Computed properties of MgZn2WP4 (I-42m)

This crystal was modelled from MgZn2WN4 (I-42m) by replacing N by P.

r2SCAN: meta-GGA DFT (our DFT code), gave the structure
PBEsol: plane-wave DFT (our DFT code), relaxed for itself

Computing times, on virtual CPUs of a shared AMD EPYC server
Method | k-points | One run
r2SCAN (our DFT code) | 9×9×9 | 1.9 min on 1 CPU
r2SCAN (GPAW) | 9×9×9 | not given
PBEsol (our DFT code) | 9×9×9 | 73 s on 1 CPU
SCAN (VASP) | 9×9×9 | not given
B1WC (VASP) | 5×5×5 | not given
HSE06 (VASP) | 8×8×8 | not given
One run is the wall time to compute the 8-atom cell from scratch, at fixed geometry with those k-points, plus any analysis of its bands, orbitals and charges, which differs between methods. HSE06 (VASP) takes its exact exchange from every second k-point along each axis.

The formation energy's elemental references include orthorhombic P.

The crystal is tetragonal (I-42m). Its primitive cell in extended XYZ format, in Å:
8
Lattice="-2.8172 2.8172 5.3865 2.8172 -2.8172 5.3865 2.8172 2.8172 -5.3865" pbc="T T T"
P 1.295 -1.295 4.006
P 1.522 1.522 1.38
P -1.295 1.295 4.006
P 1.295 1.295 6.767
Mg 0 0 0
Zn 2.817 0 2.693
Zn 0 2.817 2.693
W 0 0 5.387

Mg has 4 P at 2.56 Å; Zn has 4 P at 2.39 Å.

At 0 K, PBEsol finds no imaginary vibration at the zone centre.

Formation energy (eV/atom): r2SCAN gives −0.202, PBEsol gives −0.065
Volume per atom (Å³): r2SCAN gives 21.38, PBEsol gives 21.01
Bulk modulus (GPa): PBEsol gives 73
Shear modulus (GPa): PBEsol gives 19
Debye temperature from elasticity (K): PBEsol gives 249
Highest TO phonon at Γ (cm⁻¹): PBEsol gives 427

It has no band gap in r2SCAN. It has none in HSE06 either.